Relaxed structures: Zr2Pt3PdSi4

One point defect at a time was put into Zr2Pt3PdSi4: Pd vacancy; Si interstitial. The perfect cell has 40 atoms. Its lattice was held, and the atoms relaxed.

A neutral Pd vacancy in Zr2Pt3PdSi4 (P-4m2), 40-atom cell, relaxed in r2SCAN:
{"group": "I-4m2", "cell": {"a": 7.804, "c": 21.158}, "sites": [["Pd", "2b", 0, 0, 0.5], ["Pd", "4f", 0, 0.5, 0.0008], ["Pt", "8g", 0.2484, 0.2484, 0], ["Pt", "8i", 0, 0.2484, 0.3184], ["Pt", "8i", 0, 0.2527, 0.8198], ["Si", "2c", 0, 0.5, 0.25], ["Si", "2d", 0, 0.5, 0.75], ["Si", "4e", 0, 0, 0.2487], ["Si", "8h", 0.249, 0.251, 0.75], ["Si", "8i", 0, 0.2257, 0.9337], ["Si", "8i", 0, 0.248, 0.4297], ["Zr", "8i", 0, 0.2468, 0.1133], ["Zr", "8i", 0, 0.2556, 0.6111]]}

A neutral Pd vacancy in Zr2Pt3PdSi4 (P-4m2), 40-atom cell, relaxed in PBEsol:
{"group": "I-4m2", "cell": {"a": 7.759, "c": 21.111}, "sites": [["Pd", "2b", 0, 0, 0.5], ["Pd", "4f", 0, 0.5, 0.0004], ["Pt", "8g", 0.2485, 0.2485, 0], ["Pt", "8i", 0, 0.2475, 0.3188], ["Pt", "8i", 0, 0.2534, 0.8209], ["Si", "2c", 0, 0.5, 0.25], ["Si", "2d", 0, 0.5, 0.75], ["Si", "4e", 0, 0, 0.248], ["Si", "8h", 0.2483, 0.2517, 0.75], ["Si", "8i", 0, 0.2203, 0.9342], ["Si", "8i", 0, 0.2481, 0.4299], ["Zr", "8i", 0, 0.2493, 0.1148], ["Zr", "8i", 0, 0.2561, 0.6116]]}

A neutral Si interstitial in Zr2Pt3PdSi4 (P-4m2), 40-atom cell, relaxed in r2SCAN (doubtful: a reported test of magnetic order or of stability may not show what is said of it):
41
Lattice="0 7.804 0 -7.804 0 0 3.902 -3.902 10.579" pbc="T T T"
Pd -3.933 3.81 0.115
Pd 0.032 3.81 0.115
Pt -5.852 5.759 0.103
Si -1.95 -0.093 1.423
Si -5.852 -0.071 1.487
Si -1.95 3.829 1.477
Si -5.852 3.792 1.677
Zr -3.817 1.812 2.331
Zr -0.083 1.812 2.331
Zr -3.857 5.855 2.41
Zr -0.044 5.855 2.41
Pt -1.95 -0.061 3.773
Pt -1.95 3.817 3.812
Pt -5.852 0.048 3.852
Si -5.852 2.658 3.897
Pt -5.852 5.034 4.2
Si -3.921 3.733 5.237
Si 0.021 3.733 5.237
Si -1.95 5.738 5.234
Si -3.755 -0.055 5.298
Si -0.145 -0.055 5.298
Si -1.95 1.904 5.258
Si 1.952 -1.238 5.972
Si 1.952 1.311 5.977
Pt -3.806 -2.075 6.762
Pt -0.094 -2.075 6.762
Pt -3.768 1.874 6.839
Pt -0.133 1.874 6.839
Zr 1.952 3.803 8.136
Zr -1.95 -0.099 8.238
Zr -1.95 3.801 8.227
Zr 1.952 -0.071 8.332
Si -3.881 -2.047 9.109
Si -0.019 -2.047 9.109
Si -3.858 1.861 9.168
Si -0.042 1.861 9.168
Pt 1.952 -2.027 10.516
Pt -1.95 -2.044 10.573
Pt 1.952 1.853 10.555
Pd -3.902 3.82 10.573
Pd 0.001 3.82 10.573

A neutral Si interstitial in Zr2Pt3PdSi4 (P-4m2), 40-atom cell, relaxed in PBEsol (doubtful: a reported test of magnetic order or of stability may not show what is said of it):
41
Lattice="0 7.7594 0 -7.7594 0 0 3.8797 -3.8797 10.5555" pbc="T T T"
Pt -5.819 1.852 0.015
Pd -3.911 3.789 0.098
Pd 0.033 3.789 0.098
Pt -5.819 5.725 0.122
Si -1.939 -0.087 1.414
Si -5.819 -0.068 1.5
Si -1.939 3.806 1.459
Si -5.819 3.781 1.694
Zr -3.798 1.811 2.328
Zr -0.08 1.811 2.328
Zr -3.829 5.815 2.407
Zr -0.049 5.815 2.407
Pt -1.939 -0.059 3.746
Pt -1.939 3.802 3.781
Pt -5.819 0.042 3.854
Si -5.819 2.623 3.909
Pt -5.819 5.015 4.202
Si -1.939 1.896 5.217
Si -3.908 3.701 5.211
Si 0.03 3.701 5.211
Si -1.939 5.708 5.203
Si -3.729 -0.056 5.282
Si -0.149 -0.056 5.282
Si 1.941 -1.234 5.982
Si 1.941 1.329 5.988
Pt -3.778 -2.077 6.747
Pt -0.1 -2.077 6.747
Pt -3.725 1.862 6.83
Pt -0.154 1.862 6.83
Zr 1.941 3.782 8.104
Zr -1.939 -0.111 8.214
Zr -1.939 3.782 8.222
Zr 1.941 -0.067 8.319
Si -3.857 -2.034 9.086
Si -0.022 -2.034 9.086
Si -3.831 1.851 9.149
Si -0.048 1.851 9.149
Pt 1.941 -2.017 10.49
Pt 1.941 1.847 10.527
Pd -3.874 3.8 10.553
Pd -0.004 3.8 10.553
